Relaxed structures: Sr6Ru2ZnO12

Biaxial strain was applied to Sr6Ru2ZnO12 in the (001) plane. Positive strain is tensile. Indices refer to the conventional cell of the ordered crystal (C2/m). On the tetragonal axes of the simpler crystal in which Zn and Ru aren't told apart, (001) is of the type {001}. The atoms and the rest of the lattice relaxed, so that the only stress is the imposed one.

Sr6Ru2ZnO12 (C2/m), relaxed in PBE (VASP):
{"group": "C2/m", "cell": {"a": 16.674, "b": 5.552, "c": 6.978, "beta": 113.45}, "sites": [["O", "4e", 0.25, 0.25, 0], ["O", "4i", 0.0551, 0, 0.3306], ["O", "4i", 0.1133, 0.5, 0.6804], ["O", "4i", 0.2208, 0.5, 0.3202], ["O", "8j", 0.0889, 0.2619, 0.0018], ["Ru", "4i", 0.1706, 0.5, 0.998], ["Sr", "4i", 0.048, 0.5, 0.2859], ["Sr", "4i", 0.1107, 0, 0.7068], ["Sr", "4i", 0.2072, 0, 0.2965], ["Zn", "2a", 0, 0, 0]]}

Sr6Ru2ZnO12 (C2/m), +0.75% biaxial strain in the (001) plane, relaxed in PBE (VASP):
{"group": "C2/m", "cell": {"a": 16.799, "b": 5.594, "c": 6.95, "beta": 113.73}, "sites": [["O", "4e", 0.25, 0.25, 0], ["O", "4i", 0.0546, 0, 0.3286], ["O", "4i", 0.1133, 0.5, 0.6792], ["O", "4i", 0.2212, 0.5, 0.3208], ["O", "8j", 0.0895, 0.2631, 0.0016], ["Ru", "4i", 0.1709, 0.5, 0.9979], ["Sr", "4i", 0.0479, 0.5, 0.285], ["Sr", "4i", 0.1108, 0, 0.7072], ["Sr", "4i", 0.2069, 0, 0.2954], ["Zn", "2a", 0, 0, 0]]}

Sr6Ru2ZnO12 (C2/m), +1.5% biaxial strain in the (001) plane, relaxed in PBE (VASP):
{"group": "C2/m", "cell": {"a": 16.925, "b": 5.635, "c": 6.924, "beta": 114.0}, "sites": [["O", "4e", 0.25, 0.25, 0], ["O", "4i", 0.0542, 0, 0.3268], ["O", "4i", 0.1134, 0.5, 0.678], ["O", "4i", 0.2216, 0.5, 0.3214], ["O", "8j", 0.0901, 0.2643, 0.0014], ["Ru", "4i", 0.1713, 0.5, 0.9979], ["Sr", "4i", 0.0478, 0.5, 0.284], ["Sr", "4i", 0.1109, 0, 0.7076], ["Sr", "4i", 0.2066, 0, 0.2943], ["Zn", "2a", 0, 0, 0]]}

Sr6Ru2ZnO12 (C2/m), +2.25% biaxial strain in the (001) plane, relaxed in PBE (VASP):
{"group": "C2/m", "cell": {"a": 16.962, "b": 5.677, "c": 6.899, "beta": 113.6}, "sites": [["O", "4f", 0.25, 0.25, 0.5], ["O", "4i", 0.0538, 0, 0.7825], ["O", "4i", 0.1136, 0.5, 0.5503], ["O", "4i", 0.2222, 0.5, 0.1223], ["O", "8j", 0.0907, 0.2656, 0.1802], ["Ru", "4i", 0.1716, 0.5, 0.3454], ["Sr", "4i", 0.0477, 0.5, 0.8124], ["Sr", "4i", 0.111, 0, 0.514], ["Sr", "4i", 0.2064, 0, 0.1197], ["Zn", "2a", 0, 0, 0]]}

Sr6Ru2ZnO12 (C2/m), +2.25% biaxial strain in the (001) plane, other dimensions held, relaxed in PBE (VASP):
{"group": "C2/m", "cell": {"a": 17.05, "b": 5.677, "c": 7.004, "beta": 113.92}, "sites": [["O", "4e", 0.25, 0.25, 0], ["O", "4i", 0.0536, 0, 0.3252], ["O", "4i", 0.1137, 0.5, 0.6804], ["O", "4i", 0.222, 0.5, 0.32], ["O", "8j", 0.0907, 0.2652, 0.0022], ["Ru", "4i", 0.1716, 0.5, 0.9982], ["Sr", "4i", 0.0475, 0.5, 0.2832], ["Sr", "4i", 0.1107, 0, 0.7078], ["Sr", "4i", 0.2063, 0, 0.2944], ["Zn", "2a", 0, 0, 0]]}
